Ag4WO4 (I4/mmm)

The starting structure is that of Na4WO4 (I4/m), with Na replaced by Ag.

We optimised the atoms and lattice with plane-wave r2SCAN in VASP, keeping the symmetry. For comparison we relaxed it with LDA (GPAW) and the machine-learned potential PET-OMat-S.

Computing times, on virtual CPUs of a shared server
Method | k-points | One run
r2SCAN (VASP) | 6×6×6 | not given
r2SCAN (GPAW) | 6×6×6 | 4.4 min on 8 CPUs
LDA (GPAW) | 6×6×6 | 2.1 min on 4 CPUs
revTPSS (VASP) | 6×6×6 | not given
HSE06@PBE (GPAW) | 4×4×4 | 5 min on 6 CPUs
PET-OMat-S | n/a | under 1 s on 1 CPU
One run is the wall time to compute the 9-atom cell from scratch, at fixed geometry with those k-points, plus any analysis of its bands, orbitals and charges, which differs between methods.

Spin-orbit coupling is left out of the properties listed below, though the crystal holds W.

Property | Method and value
Band gap (eV) | r2SCAN gives 1.12, LDA gives 0.85
Formation energy (eV/atom) | r2SCAN gives −0.797, LDA gives −0.821
Volume per atom (Å³) | r2SCAN gives 14.20, LDA gives 13.24, PET-OMat-S gives 14.71
Bulk modulus (GPa) | PET-OMat-S gives 95
Harmonic-mean electron mass (m_e) | r2SCAN gives 0.328, LDA gives 0.236

In r2SCAN the gap is nearly direct; the valence edge is mainly W d and Ag d; the conduction edge is mainly O p and Ag d.

At 0 K, LDA finds it unstable, with imaginary vibration at the zone centre (down to 153i cm⁻¹).

The crystal is tetragonal (I4/mmm). Its primitive cell in JSON:
{"lattice_angstrom": [[-3.5896, 3.5896, 2.4789], [3.5896, -3.5896, 2.4789], [3.5896, 3.5896, -2.4789]], "species": ["O", "O", "O", "O", "Ag", "Ag", "Ag", "Ag", "W"], "fractional": [[0.7364, 0.0, 0.7364], [0.0, 0.7364, 0.7364], [0.0, 0.2636, 0.2636], [0.2636, 0.0, 0.2636], [0.2325, 0.5, 0.7325], [0.5, 0.2325, 0.7325], [0.5, 0.7675, 0.2675], [0.7675, 0.5, 0.2675], [0.0, 0.0, 0.0]]}